Relaxed structures: Ge3Si5

A uniaxial stress strained Ge3Si5 along [100]. Positive strain is tensile. Indices refer to the conventional cell of the ordered crystal (Cm). On the cubic axes of the simpler crystal in which Si and Ge aren't told apart, [100] is of the type <332>. The atoms and the rest of the lattice relaxed, so that the only stress is the imposed one.

Ge3Si5 (Cm), relaxed in LDA (VASP):
{"group": "Cm", "cell": {"a": 12.894, "b": 3.892, "c": 6.727, "beta": 100.07}, "sites": [["Ge", "2a", 0.3101, 0, 0.4367], ["Ge", "2a", 0.3756, 0, 0.1204], ["Ge", "2a", 0.3768, 0.5, 0.6302], ["Si", "2a", 0.0643, 0.5, 0.1869], ["Si", "2a", 0.0654, 0, 0.6898], ["Si", "2a", 0.1219, 0, 0.374], ["Si", "2a", 0.1257, 0.5, 0.8751], ["Si", "2a", 0.3102, 0.5, 0.9369]]}

Ge3Si5 (Cm), relaxed in r2SCAN (our DFT code):
{"group": "Cm", "cell": {"a": 12.948, "b": 3.908, "c": 6.759, "beta": 100.06}, "sites": [["Ge", "2a", 0.3103, 0, 0.4367], ["Ge", "2a", 0.3755, 0, 0.1206], ["Ge", "2a", 0.3767, 0.5, 0.63], ["Si", "2a", 0.0641, 0.5, 0.187], ["Si", "2a", 0.065, 0, 0.6895], ["Si", "2a", 0.1222, 0, 0.3741], ["Si", "2a", 0.1257, 0.5, 0.8751], ["Si", "2a", 0.3106, 0.5, 0.937]]}

Ge3Si5 (Cm), -1.5% uniaxial strain along [100], relaxed in PBEsol (our DFT code):
{"group": "Cm", "cell": {"a": 12.737, "b": 3.912, "c": 6.768, "beta": 99.8}, "sites": [["Ge", "2a", 0.1238, 0, 0.3703], ["Ge", "2a", 0.125, 0.5, 0.88], ["Ge", "2a", 0.1892, 0.5, 0.563], ["Si", "2a", 0.1891, 0, 0.0626], ["Si", "2a", 0.3749, 0, 0.1253], ["Si", "2a", 0.3786, 0.5, 0.6263], ["Si", "2a", 0.4342, 0.5, 0.3099], ["Si", "2a", 0.4352, 0, 0.8126]]}

Ge3Si5 (Cm), -0.75% uniaxial strain along [100], relaxed in PBEsol (our DFT code):
{"group": "Cm", "cell": {"a": 12.834, "b": 3.908, "c": 6.758, "beta": 99.93}, "sites": [["Ge", "2a", 0.1235, 0, 0.37], ["Ge", "2a", 0.1247, 0.5, 0.8798], ["Ge", "2a", 0.1895, 0.5, 0.5631], ["Si", "2a", 0.1893, 0, 0.0628], ["Si", "2a", 0.3746, 0, 0.1251], ["Si", "2a", 0.3783, 0.5, 0.6261], ["Si", "2a", 0.4345, 0.5, 0.3101], ["Si", "2a", 0.4355, 0, 0.8128]]}

Ge3Si5 (Cm), +0.75% uniaxial strain along [100], relaxed in PBEsol (our DFT code):
{"group": "Cm", "cell": {"a": 13.028, "b": 3.901, "c": 6.739, "beta": 100.22}, "sites": [["Ge", "2a", 0.123, 0, 0.3696], ["Ge", "2a", 0.1242, 0.5, 0.8794], ["Ge", "2a", 0.1901, 0.5, 0.5635], ["Si", "2a", 0.1898, 0, 0.0632], ["Si", "2a", 0.374, 0, 0.1248], ["Si", "2a", 0.3777, 0.5, 0.6258], ["Si", "2a", 0.4351, 0.5, 0.3105], ["Si", "2a", 0.4361, 0, 0.8133]]}

Ge3Si5 (Cm), +1.5% uniaxial strain along [100], relaxed in PBEsol (our DFT code):
{"group": "Cm", "cell": {"a": 13.125, "b": 3.898, "c": 6.73, "beta": 100.37}, "sites": [["Ge", "2a", 0.3096, 0, 0.4363], ["Ge", "2a", 0.3761, 0, 0.1208], ["Ge", "2a", 0.3773, 0.5, 0.6306], ["Si", "2a", 0.0637, 0.5, 0.1865], ["Si", "2a", 0.0647, 0, 0.6894], ["Si", "2a", 0.1225, 0, 0.3743], ["Si", "2a", 0.1262, 0.5, 0.8754], ["Si", "2a", 0.31, 0.5, 0.9366]]}

Ge3Si5 (Cm), +1.5% uniaxial strain along [100], relaxed in LDA (VASP):
{"group": "Cm", "cell": {"a": 13.087, "b": 3.886, "c": 6.709, "beta": 100.37}, "sites": [["Ge", "2a", 0.1227, 0, 0.3693], ["Ge", "2a", 0.1239, 0.5, 0.8792], ["Ge", "2a", 0.1904, 0.5, 0.5637], ["Si", "2a", 0.1902, 0, 0.0635], ["Si", "2a", 0.3738, 0, 0.1246], ["Si", "2a", 0.3776, 0.5, 0.6257], ["Si", "2a", 0.4352, 0.5, 0.3106], ["Si", "2a", 0.4362, 0, 0.8135]]}

Ge3Si5 (Cm), +1.5% uniaxial strain along [100], relaxed in r2SCAN (our DFT code):
{"group": "Cm", "cell": {"a": 13.143, "b": 3.902, "c": 6.743, "beta": 100.34}, "sites": [["Ge", "2a", 0.3098, 0, 0.4364], ["Ge", "2a", 0.376, 0, 0.121], ["Ge", "2a", 0.3771, 0.5, 0.6304], ["Si", "2a", 0.0636, 0.5, 0.1866], ["Si", "2a", 0.0645, 0, 0.6892], ["Si", "2a", 0.1227, 0, 0.3744], ["Si", "2a", 0.1262, 0.5, 0.8754], ["Si", "2a", 0.3102, 0.5, 0.9366]]}

Ge3Si5 (Cm), +1.5% uniaxial strain along [100], other dimensions held, relaxed in PBEsol (our DFT code):
{"group": "Cm", "cell": {"a": 13.125, "b": 3.905, "c": 6.752, "beta": 100.22}, "sites": [["Ge", "2a", 0.3097, 0, 0.4364], ["Ge", "2a", 0.376, 0, 0.1208], ["Ge", "2a", 0.3772, 0.5, 0.6306], ["Si", "2a", 0.0637, 0.5, 0.1865], ["Si", "2a", 0.0647, 0, 0.6894], ["Si", "2a", 0.1225, 0, 0.3743], ["Si", "2a", 0.1262, 0.5, 0.8754], ["Si", "2a", 0.31, 0.5, 0.9366]]}
